Relaxed structures: Pt5SSe5Te4

Biaxial strain was applied to Pt5SSe5Te4 in the (0001) plane. Positive strain is tensile. Indices refer to the conventional cell of the ordered crystal (P3m1). The atoms and the rest of the lattice relaxed, so that the only stress is the imposed one.

Pt5SSe5Te4 (P3m1), -1% biaxial strain in the (0001) plane, relaxed in PBE+D3(BJ) (VASP):
{"group": "P3m1", "cell": {"a": 3.838, "c": 24.704}, "sites": [["Pt", "1a", 0, 0, 0.1909], ["Pt", "1a", 0, 0, 0.411], ["Pt", "1a", 0, 0, 0.6037], ["Pt", "1a", 0, 0, 0.7965], ["Pt", "1a", 0, 0, 0.9997], ["S", "1b", "1/3", "2/3", 0.458], ["Se", "1b", "1/3", "2/3", 0.0506], ["Se", "1b", "1/3", "2/3", 0.6557], ["Se", "1c", "2/3", "1/3", 0.1382], ["Se", "1c", "2/3", "1/3", 0.7442], ["Se", "1c", "2/3", "1/3", 0.9494], ["Te", "1b", "1/3", "2/3", 0.2487], ["Te", "1b", "1/3", "2/3", 0.8541], ["Te", "1c", "2/3", "1/3", 0.3533], ["Te", "1c", "2/3", "1/3", 0.546]]}

Pt5SSe5Te4 (P3m1), -2% biaxial strain in the (0001) plane, relaxed in PBE+D3(BJ) (VASP):
{"group": "P3m1", "cell": {"a": 3.799, "c": 25.087}, "sites": [["Pt", "1a", 0, 0, 0.1899], ["Pt", "1a", 0, 0, 0.4122], ["Pt", "1a", 0, 0, 0.6041], ["Pt", "1a", 0, 0, 0.796], ["Pt", "1a", 0, 0, 0.9994], ["S", "1b", "1/3", "2/3", 0.4591], ["Se", "1b", "1/3", "2/3", 0.0504], ["Se", "1b", "1/3", "2/3", 0.6563], ["Se", "1c", "2/3", "1/3", 0.1374], ["Se", "1c", "2/3", "1/3", 0.7437], ["Se", "1c", "2/3", "1/3", 0.949], ["Te", "1b", "1/3", "2/3", 0.2481], ["Te", "1b", "1/3", "2/3", 0.8538], ["Te", "1c", "2/3", "1/3", 0.3542], ["Te", "1c", "2/3", "1/3", 0.5463]]}

Pt5SSe5Te4 (P3m1), -3% biaxial strain in the (0001) plane, relaxed in PBE+D3(BJ) (VASP):
{"group": "P3m1", "cell": {"a": 3.76, "c": 25.523}, "sites": [["Pt", "1a", 0, 0, 0.1884], ["Pt", "1a", 0, 0, 0.4141], ["Pt", "1a", 0, 0, 0.6049], ["Pt", "1a", 0, 0, 0.7954], ["Pt", "1a", 0, 0, 0.9989], ["S", "1b", "1/3", "2/3", 0.4607], ["Se", "1b", "1/3", "2/3", 0.0498], ["Se", "1b", "1/3", "2/3", 0.657], ["Se", "1c", "2/3", "1/3", 0.1361], ["Se", "1c", "2/3", "1/3", 0.7432], ["Se", "1c", "2/3", "1/3", 0.9485], ["Te", "1b", "1/3", "2/3", 0.2468], ["Te", "1b", "1/3", "2/3", 0.8533], ["Te", "1c", "2/3", "1/3", 0.3558], ["Te", "1c", "2/3", "1/3", 0.547]]}

Pt5SSe5Te4 (P3m1), -3% biaxial strain in the (0001) plane, other dimensions held, relaxed in PBE+D3(BJ) (VASP):
{"group": "P3m1", "cell": {"a": 3.76, "c": 24.35}, "sites": [["Pt", "1a", 0, 0, 0.1905], ["Pt", "1a", 0, 0, 0.4113], ["Pt", "1a", 0, 0, 0.604], ["Pt", "1a", 0, 0, 0.7964], ["Pt", "1a", 0, 0, 0.9996], ["S", "1b", "1/3", "2/3", 0.4595], ["Se", "1b", "1/3", "2/3", 0.0523], ["Se", "1b", "1/3", "2/3", 0.6577], ["Se", "1c", "2/3", "1/3", 0.1363], ["Se", "1c", "2/3", "1/3", 0.7425], ["Se", "1c", "2/3", "1/3", 0.9477], ["Te", "1b", "1/3", "2/3", 0.2505], ["Te", "1b", "1/3", "2/3", 0.856], ["Te", "1c", "2/3", "1/3", 0.3514], ["Te", "1c", "2/3", "1/3", 0.5443]]}
